Relaxed structures: AlB2As3

In AlB2As3, one As atom in 27 (next to 3 Al and 1 B) was replaced by Si or Te. All runs used one cell of 54 atoms, in which the atoms and the lattice relaxed.

AlB2As3 (P3m1), relaxed in PBEsol:
{"group": "P3m1", "cell": {"a": 3.559, "c": 8.99}, "sites": [["Al", "1b", "1/3", "2/3", 0.4202], ["As", "1a", 0, 0, 0.9979], ["As", "1b", "1/3", "2/3", 0.6945], ["As", "1c", "2/3", "1/3", 0.2996], ["B", "1a", 0, 0, 0.7679], ["B", "1c", "2/3", "1/3", 0.0698]]}

AlB2As3 (P3m1), relaxed in r2SCAN+D4:
{"group": "P3m1", "cell": {"a": 3.566, "c": 8.966}, "sites": [["Al", "1a", 0, 0, 0.5806], ["As", "1a", 0, 0, 0.3068], ["As", "1b", "1/3", "2/3", 0.0021], ["As", "1c", "2/3", "1/3", 0.6987], ["B", "1b", "1/3", "2/3", 0.2324], ["B", "1c", "2/3", "1/3", 0.9294]]}

AlB2As3 (P3m1), relaxed in PBE0:
{"group": "P3m1", "cell": {"a": 3.566, "c": 8.986}, "sites": [["Al", "1c", "2/3", "1/3", 0.4196], ["As", "1a", 0, 0, 0.3005], ["As", "1b", "1/3", "2/3", 0.998], ["As", "1c", "2/3", "1/3", 0.694], ["B", "1a", 0, 0, 0.0701], ["B", "1b", "1/3", "2/3", 0.7678]]}

Si substituting for As (next to 3 Al and 1 B) in AlB2As3 (P3m1), 1 in 27, spin-polarized, relaxed in r2SCAN:
{"group": "R3m", "cell": {"a": 10.69, "c": 27.079}, "sites": [["Al", "9b", 0.1066, 0.2133, 0.637], ["Al", "9b", 0.11, 0.555, 0.9713], ["Al", "9b", 0.111, 0.5555, 0.6379], ["As", "3a", 0, 0, 0.0111], ["As", "3a", 0, 0, 0.3439], ["As", "9b", 0.1108, 0.5554, 0.88], ["As", "9b", 0.111, 0.222, 0.5464], ["As", "9b", 0.1111, 0.5556, 0.5467], ["As", "9b", 0.2216, 0.1108, 0.7789], ["As", "9b", 0.2221, 0.4443, 0.1115], ["As", "9b", 0.2221, 0.4443, 0.7786], ["As", "18c", 0.0011, 0.3358, 0.3442], ["B", "3a", 0, 0, 0.0877], ["B", "3a", 0, 0, 0.4206], ["B", "3a", 0, 0, 0.755], ["B", "9b", 0.2218, 0.4436, 0.5219], ["B", "9b", 0.222, 0.111, 0.5214], ["B", "9b", 0.2222, 0.4444, 0.8552], ["B", "18c", 0, 0.3328, 0.7541], ["Si", "3a", 0, 0, 0.6814]]}

Si substituting for As (next to 3 Al and 1 B) in AlB2As3 (P3m1), 1 in 27, spin-polarized, relaxed in PBEsol:
{"group": "R3m", "cell": {"a": 10.613, "c": 27.109}, "sites": [["Al", "9b", 0.2116, 0.1058, 0.0304], ["Al", "9b", 0.2216, 0.4432, 0.0292], ["Al", "9b", 0.222, 0.4441, 0.3626], ["As", "3a", 0, 0, 0.3221], ["As", "3a", 0, 0, 0.6549], ["As", "9b", 0.1109, 0.2217, 0.8875], ["As", "9b", 0.1109, 0.5554, 0.8886], ["As", "9b", 0.111, 0.5555, 0.2213], ["As", "9b", 0.2218, 0.1109, 0.1209], ["As", "9b", 0.222, 0.444, 0.1205], ["As", "9b", 0.2222, 0.4444, 0.4537], ["As", "18c", 0.0034, 0.3349, 0.6551], ["B", "3a", 0, 0, 0.2458], ["B", "3a", 0, 0, 0.5786], ["B", "3a", 0, 0, 0.9107], ["B", "9b", 0.1103, 0.5551, 0.4781], ["B", "9b", 0.111, 0.2221, 0.1456], ["B", "9b", 0.1111, 0.5555, 0.1449], ["B", "18c", 0.0007, 0.334, 0.5789], ["Si", "3a", 0, 0, 0.9841]]}

Si substituting for As (next to 3 Al and 1 B) in AlB2As3 (P3m1), 1 in 27, spin-polarized, relaxed in r2SCAN+D4:
{"group": "R3m", "cell": {"a": 10.649, "c": 27.001}, "sites": [["Al", "9b", 0.1066, 0.2131, 0.9702], ["Al", "9b", 0.1101, 0.555, 0.3045], ["Al", "9b", 0.111, 0.5555, 0.9711], ["As", "3a", 0, 0, 0.3445], ["As", "3a", 0, 0, 0.6773], ["As", "9b", 0.1108, 0.5554, 0.2133], ["As", "9b", 0.111, 0.222, 0.8796], ["As", "9b", 0.1111, 0.2222, 0.2134], ["As", "9b", 0.2216, 0.1108, 0.1123], ["As", "9b", 0.2221, 0.4442, 0.4448], ["As", "9b", 0.2221, 0.4443, 0.112], ["As", "18c", 0.0012, 0.3359, 0.6776], ["B", "3a", 0, 0, 0.0885], ["B", "3a", 0, 0, 0.4211], ["B", "3a", 0, 0, 0.754], ["B", "9b", 0.2218, 0.4436, 0.8553], ["B", "9b", 0.222, 0.111, 0.8547], ["B", "9b", 0.2222, 0.4444, 0.1886], ["B", "18c", 0, 0.3327, 0.0875], ["Si", "3a", 0, 0, 0.0148]]}

Te substituting for As (next to 3 Al and 1 B) in AlB2As3 (P3m1), 1 in 27, relaxed in r2SCAN:
{"group": "R3m", "cell": {"a": 10.734, "c": 27.193}, "sites": [["Al", "9b", 0.0886, 0.5443, 0.3014], ["Al", "9b", 0.1107, 0.2215, 0.3042], ["Al", "9b", 0.1111, 0.2221, 0.9716], ["As", "3a", 0, 0, 0.0112], ["As", "3a", 0, 0, 0.3442], ["As", "9b", 0.1103, 0.5552, 0.2121], ["As", "9b", 0.1108, 0.5554, 0.547], ["As", "9b", 0.111, 0.222, 0.2133], ["As", "9b", 0.2219, 0.4438, 0.446], ["As", "9b", 0.2219, 0.111, 0.1122], ["As", "9b", 0.2222, 0.4443, 0.1119], ["As", "18c", 0.0023, 0.3354, 0.0115], ["B", "3a", 0, 0, 0.0878], ["B", "3a", 0, 0, 0.4209], ["B", "3a", 0, 0, 0.7586], ["B", "9b", 0.2215, 0.1108, 0.8552], ["B", "9b", 0.2217, 0.4433, 0.1882], ["B", "9b", 0.2222, 0.4444, 0.8552], ["B", "18c", 0.0009, 0.3337, 0.7547], ["Te", "3a", 0, 0, 0.6747]]}

Te substituting for As (next to 3 Al and 1 B) in AlB2As3 (P3m1), 1 in 27, relaxed in PBEsol:
{"group": "R3m", "cell": {"a": 10.668, "c": 27.187}, "sites": [["Al", "9b", 0.2099, 0.4198, 0.6989], ["Al", "9b", 0.2212, 0.1106, 0.3629], ["Al", "9b", 0.2222, 0.1111, 0.6954], ["As", "3a", 0, 0, 0.3217], ["As", "3a", 0, 0, 0.6547], ["As", "9b", 0.1107, 0.5553, 0.5542], ["As", "9b", 0.111, 0.2219, 0.5544], ["As", "9b", 0.1111, 0.5555, 0.8879], ["As", "9b", 0.2218, 0.4435, 0.7884], ["As", "9b", 0.2219, 0.111, 0.4538], ["As", "9b", 0.2221, 0.4442, 0.4535], ["As", "18c", 0, 0.3307, 0.321], ["B", "3a", 0, 0, 0.2454], ["B", "3a", 0, 0, 0.5785], ["B", "3a", 0, 0, 0.9088], ["B", "9b", 0.1102, 0.5551, 0.8118], ["B", "9b", 0.1106, 0.2213, 0.8117], ["B", "9b", 0.111, 0.5555, 0.1449], ["B", "18c", 0.0003, 0.3341, 0.2449], ["Te", "3a", 0, 0, 0.9923]]}

Te substituting for As (next to 3 Al and 1 B) in AlB2As3 (P3m1), 1 in 27, relaxed in r2SCAN+D4:
{"group": "R3m", "cell": {"a": 10.693, "c": 27.114}, "sites": [["Al", "9b", 0.0883, 0.5441, 0.6346], ["Al", "9b", 0.1107, 0.2214, 0.6374], ["Al", "9b", 0.1111, 0.2221, 0.3048], ["As", "3a", 0, 0, 0.3446], ["As", "3a", 0, 0, 0.6777], ["As", "9b", 0.1103, 0.5552, 0.5454], ["As", "9b", 0.1108, 0.5554, 0.8803], ["As", "9b", 0.111, 0.2219, 0.5466], ["As", "9b", 0.2219, 0.4438, 0.7793], ["As", "9b", 0.2219, 0.111, 0.4455], ["As", "9b", 0.2222, 0.4443, 0.4453], ["As", "18c", 0.0024, 0.3355, 0.3449], ["B", "3a", 0, 0, 0.0918], ["B", "3a", 0, 0, 0.4212], ["B", "3a", 0, 0, 0.7543], ["B", "9b", 0.2215, 0.1107, 0.1886], ["B", "9b", 0.2217, 0.4434, 0.5216], ["B", "9b", 0.2222, 0.4444, 0.1886], ["B", "18c", 0.0009, 0.3337, 0.0881], ["Te", "3a", 0, 0, 0.0078]]}
